Crystal record: Sc3GaAl4O12 (R3)

Sc3GaAl4O12 was derived from GaAlO3 (R3c; itself made from Al2O3 by substitution) by replacing 75% of the Ga by In in an ordered pattern, then replacing In by Sc.

Method
The geometry is from PBEsol (VASP, 520 eV cutoff) under symmetry constraints. Values from the machine-learned potential SevenNet-l3i5 follow a separate relaxation.

Computing times, on virtual CPUs of a shared server
Method | k-points | One run
PBEsol (VASP) | 4×4×4 | 4.3 min on 1 CPU
SevenNet-l3i5 | n/a | 1.5 s on 1 CPU
One run is the wall time to compute the 20-atom cell from scratch, at fixed geometry with those k-points, plus any analysis of its bands, orbitals and charges, which differs between methods.

Structure
The crystal is trigonal, R3 (No. 146, hexagonal axes), with a = 5.025 Å, c = 26.398 Å. Its sites are O 9b (0.0172, 0.3941, 0.2940), 9b (0.0456, 0.3172, 0.1267), 9b (0.3477, 0.2856, 0.2107), 9b (0.0154, 0.6438, 0.0442); Al 3a (0, 0, 0.1751), 3a (0, 0, 0.6760), 3a (0, 0, 0.4246), 3a (0, 0, 0.9259); Ga 3a (0, 0, 0.0705); Sc 3a (0, 0, 0.5674), 3a (0, 0, 0.3167), 3a (0, 0, 0.8174). Sc has 6 O at 2.03 to 2.23 Å; Al has 6 O at 1.87 to 1.98 Å; Ga has 6 O at 1.96 to 2.10 Å.

Properties
Property | Method and value
Band gap (eV) | PBEsol gives 4.59
Formation energy (eV/atom) | PBEsol gives −3.145, SevenNet-l3i5 gives −3.015
Volume per atom (Å³) | PBEsol gives 9.62, SevenNet-l3i5 gives 9.90
Bulk modulus (GPa) | SevenNet-l3i5 gives 192
Harmonic-mean electron mass (m_e) | PBEsol gives 0.624
Harmonic-mean hole mass (m_e) | PBEsol gives 1.06

In PBEsol the gap is direct; the valence edge is mainly O p; the conduction edge is mainly Sc d, Ga s and O s.

Stability
At 0 K, SevenNet-l3i5 finds no imaginary vibration at the zone centre.